Relaxed structures: Co3Ni4Cu

A uniaxial stress strained Co3Ni4Cu along [100]. Positive strain is tensile. The atoms and the rest of the lattice relaxed, so that the only stress is the imposed one.

Co3Ni4Cu (P4mm), -2% uniaxial strain along [100], spin-polarized, relaxed in PBE (VASP):
{"group": "Pmm2", "cell": {"a": 2.44, "b": 2.484, "c": 14.408}, "sites": [["Co", "1a", 0, 0, 0.5009], ["Co", "1a", 0, 0, 0.7503], ["Co", "1d", 0.5, 0.5, 0.3811], ["Cu", "1a", 0, 0, 0.2494], ["Ni", "1a", 0, 0, 0.9983], ["Ni", "1d", 0.5, 0.5, 0.1205], ["Ni", "1d", 0.5, 0.5, 0.6263], ["Ni", "1d", 0.5, 0.5, 0.8732]]}

Co3Ni4Cu (P4mm), -1% uniaxial strain along [100], spin-polarized, relaxed in PBE (VASP):
{"group": "Pmm2", "cell": {"a": 2.465, "b": 2.487, "c": 14.313}, "sites": [["Co", "1a", 0, 0, 0.5005], ["Co", "1a", 0, 0, 0.7502], ["Co", "1d", 0.5, 0.5, 0.3813], ["Cu", "1a", 0, 0, 0.2495], ["Ni", "1a", 0, 0, 0.9985], ["Ni", "1d", 0.5, 0.5, 0.1206], ["Ni", "1d", 0.5, 0.5, 0.6262], ["Ni", "1d", 0.5, 0.5, 0.8732]]}

Co3Ni4Cu (P4mm), +1% uniaxial strain along [100], spin-polarized, relaxed in PBE (VASP):
{"group": "Pmm2", "cell": {"a": 2.492, "b": 2.514, "c": 14.118}, "sites": [["Co", "1a", 0, 0, 0.2499], ["Co", "1a", 0, 0, 0.5003], ["Co", "1d", 0.5, 0.5, 0.6183], ["Cu", "1a", 0, 0, 0.7502], ["Ni", "1a", 0, 0, 0.0013], ["Ni", "1d", 0.5, 0.5, 0.1268], ["Ni", "1d", 0.5, 0.5, 0.3741], ["Ni", "1d", 0.5, 0.5, 0.8791]]}

Co3Ni4Cu (P4mm), +2% uniaxial strain along [100], spin-polarized, relaxed in PBE (VASP):
{"group": "Pmm2", "cell": {"a": 2.495, "b": 2.539, "c": 14.025}, "sites": [["Co", "1a", 0, 0, 0.2499], ["Co", "1a", 0, 0, 0.5006], ["Co", "1d", 0.5, 0.5, 0.6182], ["Cu", "1a", 0, 0, 0.7502], ["Ni", "1a", 0, 0, 0.0011], ["Ni", "1d", 0.5, 0.5, 0.1268], ["Ni", "1d", 0.5, 0.5, 0.3742], ["Ni", "1d", 0.5, 0.5, 0.8789]]}

Co3Ni4Cu (P4mm), +2% uniaxial strain along [100], other dimensions held, spin-polarized, relaxed in PBE (VASP):
{"group": "Pmm2", "cell": {"a": 2.49, "b": 2.539, "c": 14.216}, "sites": [["Co", "1a", 0, 0, 0.2499], ["Co", "1a", 0, 0, 0.5002], ["Co", "1d", 0.5, 0.5, 0.6179], ["Cu", "1a", 0, 0, 0.7502], ["Ni", "1a", 0, 0, 0.0014], ["Ni", "1d", 0.5, 0.5, 0.1269], ["Ni", "1d", 0.5, 0.5, 0.3741], ["Ni", "1d", 0.5, 0.5, 0.8793]]}
